Trigonal Ba3CaGe2O8 from first principles

The starting structure is a calculated one from the Alexandria database (agm004667481).

Structure relaxed by HSE06 in the program VASP. Also run on that structure: MS2 (GPAW). Relaxed separately: r2SCAN (VASP) and the machine-learned potential MACE-MPA-0.

Computing times, on virtual CPUs of a shared Intel Xeon server
Method | k-points | One run
HSE06 (VASP) | 3×3×2 | not given
r2SCAN (VASP) | 5×5×3 | not given
MS2 (GPAW) | 5×5×3 | 9.6 min on 4 CPUs
HLE17 (VASP) | 5×5×3 | not given
r2SCAN0 (VASP) | 3×3×2 | not given
HSE06+BSE (VASP) | 5×5×3 | not given
MACE-MPA-0 | n/a | under 1 s on 1 CPU
One run is the wall time to compute the 14-atom cell from scratch, at fixed geometry with those k-points, plus any analysis of its bands, orbitals and charges, which differs between methods. Semilocal runs correct the energies, forces and stresses of HSE06 (VASP) for a coarse k-mesh, and a single run's time leaves them out. The time of a method with +BSE in its name includes its semilocal bands and screening, but not the run whose gap it borrows.

The HSE06 k-mesh is coarse, which can put its gap about 0.05 eV off.

Band gap (eV): HSE06 gives 6.02, r2SCAN gives 4.99, MS2 gives 4.76
Formation energy (eV/atom): HSE06 gives −2.632, r2SCAN gives −2.782, MACE-MPA-0 gives −2.638
Volume per atom (Å³): HSE06 gives 16.15, r2SCAN gives 16.15, MACE-MPA-0 gives 16.74
Bulk modulus (GPa): MACE-MPA-0 gives 71
Harmonic-mean electron mass (m_e): r2SCAN gives 0.412
Shear modulus (GPa): MACE-MPA-0 gives 36
Debye temperature from elasticity (K): MACE-MPA-0 gives 345

In HSE06 the gap is nearly direct; the valence edge is mainly O p. Excitons were added by the Bethe-Salpeter equation (HSE06+BSE, in VASP), on r2SCAN bands moved rigidly to the gap of HSE06. In tests, such excitons' binding energies lay 10 to 90% above those of published calculations. The ions are held still. In a polar crystal their screening weakens the real binding, at times severalfold if it is well under 1 eV. The equation's k-mesh and limited bands can put its refractive index 5% off, or 10% near the absorption edge. HSE06's gap is often 1 to 3 eV too narrow in a wide-gap crystal, and about 1 eV in a thin film, which puts the excitons too low by as much, and an index up to 15% too high. In HSE06+BSE, the lowest direct exciton's binding energy is 0.82 eV, the lowest bright exciton's energy is 5.24 eV and the mean refractive index at 589 nm is 1.91. The binding energy counts from the smallest direct gap, and that exciton is bright.

At 0 K, PBEsol in the program GPAW finds it unstable, with imaginary vibration at the zone centre (down to 66i cm⁻¹).

{"space_group": "P-3m1 (No. 164)", "abc_angstrom": [5.911, 5.911, 7.475], "angles": [90, 90, 120], "sites": [["O", "2d", 0.3333, 0.6667, 0.0156], ["O", "6i", 0.3499, 0.1749, 0.3071], ["Ca", "1b", 0, 0, 0.5], ["Ge", "2d", 0.6667, 0.3333, 0.214], ["Ba", "1a", 0, 0, 0], ["Ba", "2d", 0.3333, 0.6667, 0.3382]]}

Ca has 6 O at 2.30 Å; Ge has 4 O at 1.72 to 1.76 Å.